Relaxed structures: MgZnSiO4

In MgZnSiO4, a fraction x of the Mg atoms was replaced by Cd. Every composition used one cell of 14 atoms with 2 of these sites, and the atoms and the lattice relaxed.

MgZnSiO4 (Imma), relaxed in PBE+D3 (SIESTA):
{"group": "Imma", "cell": {"a": 5.748, "b": 5.819, "c": 8.172}, "sites": [["Mg", "4b", 0, 0, 0.5], ["O", "8h", 0, 0.0156, 0.7551], ["O", "8i", 0.2409, 0.25, 0.9929], ["Si", "4e", 0, 0.25, 0.8762], ["Zn", "4c", 0.25, 0.25, 0.25]]}

MgCdZn2Si2O8 (C2/m), relaxed in PBEsol (Quantum ESPRESSO):
{"group": "C2/m", "cell": {"a": 10.028, "b": 5.877, "c": 5.864, "beta": 124.44}, "sites": [["Cd", "2b", 0, 0.5, 0], ["Mg", "2d", 0, 0.5, 0.5], ["O", "4i", 0.2318, 0, 0.7206], ["O", "4i", 0.242, 0, 0.2615], ["O", "8j", 0.0046, 0.2304, 0.2693], ["Si", "4i", 0.1212, 0, 0.3762], ["Zn", "4e", 0.25, 0.25, 0]]}

MgCdZn2Si2O8 (C2/m), relaxed in PBE+D3 (SIESTA):
{"group": "C2/m", "cell": {"a": 10.115, "b": 5.922, "c": 5.908, "beta": 124.5}, "sites": [["Cd", "2b", 0, 0.5, 0], ["Mg", "2d", 0, 0.5, 0.5], ["O", "4i", 0.2319, 0, 0.7217], ["O", "4i", 0.2426, 0, 0.2622], ["O", "8j", 0.0046, 0.231, 0.2698], ["Si", "4i", 0.1212, 0, 0.3761], ["Zn", "4e", 0.25, 0.25, 0]]}

CdZnSiO4 (Imma), relaxed in r2SCAN (VASP):
{"group": "Imma", "cell": {"a": 5.915, "b": 6.1, "c": 8.375}, "sites": [["Cd", "4c", 0.25, 0.25, 0.25], ["O", "8h", 0, 0.0316, 0.7495], ["O", "8i", 0.2327, 0.25, 0.5194], ["Si", "4e", 0, 0.25, 0.6325], ["Zn", "4a", 0, 0, 0]]}

CdZnSiO4 (Imma), relaxed in PBE+D3 (SIESTA):
{"group": "Imma", "cell": {"a": 5.939, "b": 6.135, "c": 8.457}, "sites": [["Cd", "4c", 0.25, 0.25, 0.25], ["O", "8h", 0, 0.0304, 0.7495], ["O", "8i", 0.2356, 0.25, 0.5185], ["Si", "4e", 0, 0.25, 0.6317], ["Zn", "4a", 0, 0, 0]]}
